Relaxed structures: GaBNAs

In GaBNAs, every Ga atom was replaced by Al or In. Each began in the structure of GaBNAs, and the atoms and the lattice relaxed within its symmetry.

InBNAs (P-6m2), unstable to distortion according to a learned potential, relaxed in PBE+D3(BJ) (Quantum ESPRESSO):
{"group": "P-6m2", "cell": {"a": 3.483, "c": 6.914}, "sites": [["As", "1d", "1/3", "2/3", 0.5], ["B", "1b", 0, 0, 0.5], ["In", "1e", "2/3", "1/3", 0], ["N", "1a", 0, 0, 0]]}

AlBNAs (P-6m2), held on the lattice of GaBNAs, relaxed in PBE+D3(BJ) (Quantum ESPRESSO):
{"group": "P-6m2", "cell": {"a": 3.295, "c": 7.152}, "sites": [["Al", "1e", "2/3", "1/3", 0], ["As", "1d", "1/3", "2/3", 0.5], ["B", "1b", 0, 0, 0.5], ["N", "1a", 0, 0, 0]]}
